Crystal record: FePt3Ni2 (P-1)

This crystal was derived from FePt3Ni2 (C2/m; itself made from Ni by substitution) by rearranging the Fe and Ni atoms into a pattern of space group P-1.

Structure relaxed by r2SCAN in our DFT code. Also run on that structure: the hybrid HSE06 (our DFT code). Relaxed separately: PBEsol (our DFT code).

Computing times, on virtual CPUs of a shared AMD EPYC server
Method | k-points | One run
r2SCAN (our DFT code) | 7×5×6 | 2.2 min on 4 CPUs
r2SCAN (VASP) | 7×5×6 | not given
PBEsol (our DFT code) | 7×5×6 | 2.3 min on 2 CPUs
r2SCAN+rVV10 (our DFT code) | 7×5×6 | 84 s on 4 CPUs
HSE06 (our DFT code) | 7×5×6 | 4 min on 16 CPUs
PBEsol+DMFT (w2dynamics) | 8×6×6 | not given
One run is the wall time to compute the 12-atom cell from scratch, at fixed geometry with those k-points, plus any analysis of its bands, orbitals and charges, which differs between methods. DMFT's k-points and times are for primitive cells, which can have fewer atoms, and one run covers its bands and all the iterations of its loop.

r2SCAN tends to overstate a metal's moments. HSE06 tends to make a metal's bands too wide and its moments too large, so a GGA is often nearer to measurement. The density of states is a broadened average over interpolated bands, and can be 20% or more from the value at the Fermi level itself. Bulk FePt3Ni2 (P-1 order) was computed with parallel spins. At its relaxed geometry under PBEsol, the lower of two antiparallel starts ends about 25 meV per magnetic atom higher, and no other order was tried. In r2SCAN another ordering, of space group P1, lies 3 meV/atom lower.

Triclinic, P-1 (No. 2), with a = 5.406 Å, b = 5.921 Å, c = 5.970 Å, α = 71.9°, β = 77.2°, γ = 63.6°
Ni 2i (0.255, 0.000, 0.998), 2i (0.327, 0.169, 0.336)
Fe 2i (0.820, 0.171, 0.333)
Pt 2i (0.425, 0.311, 0.667), 2i (0.070, 0.697, 0.333), 1e (1/2, 1/2, 0), 1c (0, 1/2, 0)

Method | Formation energy (eV/atom) | Spin moment per atom (μB) | Volume per atom (Å³) | Density of states within 0.4 eV of E_F (states/eV per atom)
r2SCAN | −0.175 | 0.99 | 13.49 | 0.77
HSE06 | n/a | 1.09 | n/a | 0.35
PBEsol | −0.102 | 0.88 | 13.14 | 1.10

It has no band gap in r2SCAN, and the states at the Fermi level are mainly Ni d and Pt d. It has none in HSE06 either. The machine-learned potential SevenNet-l3i5 has no result, as it relaxes the crystal to another structure. Dynamical mean-field theory (PBEsol+DMFT in w2dynamics; U = 6.6 eV and J = 0.82 eV on Fe d; U = 8.5 eV and J = 0.93 eV on Ni d) describes the paramagnet at 600 K. Such results depend on U and J. The paramagnet is a bad metal, in which d electrons of Fe scatter too strongly to form quasiparticles, so it has no mass enhancement. It has unscreened d moments of up to 2.8 μB.